Sn2Ge2Si3C (Pm)

This crystal was built from Ge4Si3C (R3m; itself made from Ge by substitution) by replacing 50% of the Ge by Sn in an ordered pattern.

The geometry is from r2SCAN (VASP, 520 eV cutoff) under symmetry constraints. Single-point runs followed with SG4 (VASP). Values from PBEsol (GPAW) and the machine-learned potential SevenNet-l3i5 follow a separate relaxation.

Computing times, on virtual CPUs of a shared Intel Xeon server
Method | k-points | One run
r2SCAN (VASP) | 9×5×3 | not given
r2SCAN (GPAW) | 9×5×3 | 8.1 min on 8 CPUs
PBEsol (GPAW) | 9×5×3 | 3.5 min on 8 CPUs
SG4 (VASP) | 9×5×3 | not given
SevenNet-l3i5 | n/a | 1 s on 1 CPU
One run is the wall time to compute the 16-atom cell from scratch, at fixed geometry with those k-points, plus any analysis of its bands, orbitals and charges, which differs between methods.

The formation energy's elemental references include diamond-cubic C. SG4 is a GGA for solids, built on the semiclassical atom's expansion to fourth order. The density of states is a broadened average over interpolated bands, and can be 20% or more from the value at the Fermi level itself.

Method | Formation energy (eV/atom) | Volume per atom (Å³) | Bulk modulus (GPa) | Density of states within 0.4 eV of E_F (states/eV per atom)
r2SCAN | 0.358 | 21.63 | n/a | 0.10
PBEsol | 0.357 | 21.50 | n/a | 0.14
SevenNet-l3i5 | 0.357 | 21.99 | 67 | n/a
SG4 | n/a | n/a | n/a | 0.14

It has no band gap in r2SCAN.

At 0 K, SevenNet-l3i5 finds no imaginary vibration in a supercell of 64 atoms. In r2SCAN it is unstable against its elements.

The crystal is monoclinic (Pm). Its primitive cell in fractional coordinates:
a, b, c = 3.919, 6.845, 13.091 Å; α, β, γ = 99.81°, 90°, 90°
C 0 0.9636 0.8285
C 0.5 0.4178 0.8258
Si 0 0.0043 0.9745
Si 0.5 0.4717 0.9718
Si 0 0.7606 0.245
Si 0.5 0.2316 0.2329
Si 0.5 0.9928 0.4947
Si 0 0.5153 0.5111
Sn 0 0.6828 0.0472
Sn 0 0.4353 0.3118
Sn 0 0.19 0.5777
Sn 0.5 0.7689 0.7759
Ge 0.5 0.1782 0.0464
Ge 0.5 0.9392 0.3075
Ge 0.5 0.6991 0.5677
Ge 0 0.2489 0.7816